Relaxed structures: HfNbTi2O8

A uniaxial stress strained HfNbTi2O8 along [100]. Positive strain is tensile. Indices refer to the conventional cell of the ordered crystal (Cmm2). On the tetragonal axes of the simpler crystal in which Nb and Hf aren't told apart, [100] is of the type <110>. The atoms and the rest of the lattice relaxed, so that the only stress is the imposed one.

HfNbTi2O8 (Cmm2), -2% uniaxial strain along [100], spin-polarized, relaxed in PBEsol (VASP):
{"group": "Cmm2", "cell": {"a": 6.486, "b": 6.679, "c": 6.131}, "sites": [["Hf", "2b", 0, 0.5, 0.9957], ["Nb", "2a", 0, 0, 0.2602], ["O", "4d", 0.1962, 0.5, 0.2598], ["O", "4d", 0.1998, 0.5, 0.7377], ["O", "4e", 0, 0.1907, 0.9999], ["O", "4e", 0, 0.1983, 0.4985], ["Ti", "2a", 0, 0, 0.7473], ["Ti", "2b", 0, 0.5, 0.5051]]}

HfNbTi2O8 (Cmm2), -1% uniaxial strain along [100], spin-polarized, relaxed in PBEsol (VASP):
{"group": "Cmm2", "cell": {"a": 6.552, "b": 6.685, "c": 6.104}, "sites": [["Hf", "2b", 0, 0.5, 0.996], ["Nb", "2a", 0, 0, 0.2593], ["O", "4d", 0.197, 0.5, 0.2599], ["O", "4d", 0.1998, 0.5, 0.7379], ["O", "4e", 0, 0.1908, 0.9996], ["O", "4e", 0, 0.198, 0.4989], ["Ti", "2a", 0, 0, 0.747], ["Ti", "2b", 0, 0.5, 0.5052]]}

HfNbTi2O8 (Cmm2), +1% uniaxial strain along [100], spin-polarized, relaxed in PBEsol (VASP):
{"group": "Cmm2", "cell": {"a": 6.685, "b": 6.695, "c": 6.057}, "sites": [["Hf", "2b", 0, 0.5, 0.9969], ["Nb", "2a", 0, 0, 0.2578], ["O", "4d", 0.1985, 0.5, 0.2597], ["O", "4d", 0.1993, 0.5, 0.7381], ["O", "4e", 0, 0.191, 0.999], ["O", "4e", 0, 0.1975, 0.4996], ["Ti", "2a", 0, 0, 0.7465], ["Ti", "2b", 0, 0.5, 0.5058]]}

HfNbTi2O8 (Cmm2), +2% uniaxial strain along [100], spin-polarized, relaxed in PBEsol (VASP):
{"group": "Cmm2", "cell": {"a": 6.7, "b": 6.751, "c": 6.036}, "sites": [["Hf", "2b", 0, 0.5, 0.0024], ["Nb", "2a", 0, 0, 0.7427], ["O", "4d", 0.191, 0, 0.0013], ["O", "4d", 0.1974, 0, 0.5002], ["O", "4e", 0, 0.3009, 0.7405], ["O", "4e", 0, 0.3011, 0.2618], ["Ti", "2a", 0, 0, 0.2537], ["Ti", "2b", 0, 0.5, 0.4937]]}

HfNbTi2O8 (Cmm2), +2% uniaxial strain along [100], other dimensions held, spin-polarized, relaxed in PBEsol (VASP):
{"group": "Cmm2", "cell": {"a": 6.69, "b": 6.751, "c": 6.079}, "sites": [["Hf", "2b", 0, 0.5, 0.0022], ["Nb", "2a", 0, 0, 0.7422], ["O", "4d", 0.1903, 0, 0.001], ["O", "4d", 0.1971, 0, 0.5008], ["O", "4e", 0, 0.3013, 0.7408], ["O", "4e", 0, 0.3017, 0.2618], ["Ti", "2a", 0, 0, 0.2537], ["Ti", "2b", 0, 0.5, 0.4933]]}
